Computed properties of InPtAu6 (I4/mmm)

This crystal was modelled from MgPtAu6 (I4/mmm) by replacing Mg by In.

How was it computed?
We optimised the atoms and lattice with plane-wave r2SCAN in VASP, keeping the symmetry. We then ran RPA@r2SCAN (VASP) on the result. For comparison we relaxed it with PBEsol (VASP) and the machine-learned potential MACE-MPA-0.

Computing times, on virtual CPUs of a shared AMD EPYC server
Method | k-points | One run
r2SCAN (VASP) | 9×9×9 | 5.7 min on 2 CPUs
PBEsol (VASP) | 9×9×9 | 3.4 min on 1 CPU
r2SCAN+rVV10 (VASP) | 9×9×9 | 10 min on 2 CPUs
MS0 (VASP) | 9×9×9 | 3.9 min on 2 CPUs
HSE06 (VASP) | 8×8×8 | 64 min on 16 CPUs
RPA@r2SCAN (VASP) | n/a | 4.8 h on 16 CPUs
MACE-MPA-0 | n/a | under 1 s on 1 CPU
One run is the wall time to compute the 8-atom cell from scratch, at fixed geometry with those k-points, plus any analysis of its bands, orbitals and charges, which differs between methods. HSE06 (VASP) takes its exact exchange from every second k-point along each axis. The RPA's time for a cell covers about twenty starts of its program, on the primitive cell and several k-meshes, which count as one run.

r2SCAN: This metal's shear constants change too much with the k-mesh or smearing to give. The RPA's numerical error is about 5 meV per atom in a crystal with a clear gap and 15 in one without, or at times three times that, so it doesn't resolve smaller differences. The density of states is a broadened average over interpolated bands, and can be 20% or more from the value at the Fermi level itself.

What does the calculation predict?
Formation energy (eV/atom): r2SCAN gives −0.116, PBEsol gives −0.103, RPA@r2SCAN gives −0.115, MACE-MPA-0 gives −0.094
Volume per atom (Å³): r2SCAN gives 17.61, PBEsol gives 17.10, MACE-MPA-0 gives 18.13
Bulk modulus (GPa): r2SCAN gives 155, PBEsol gives 172, MACE-MPA-0 gives 133
Density of states at E_F (states/eV per atom): r2SCAN gives 0.28, PBEsol gives 0.31

It has no band gap in r2SCAN. It has none in HSE06 either.

What is known of its stability?
At 0 K, MACE-MPA-0 finds no imaginary vibration in a supercell of 32 atoms.

Where are the atoms?
Tetragonal, I4/mmm (No. 139), with a = 4.058 Å, c = 17.110 Å
In 2a (0, 0, 0)
Pt 2b (0, 0, 1/2)
Au 4e (0, 0, 0.2547), 8g (0, 1/2, 0.1241)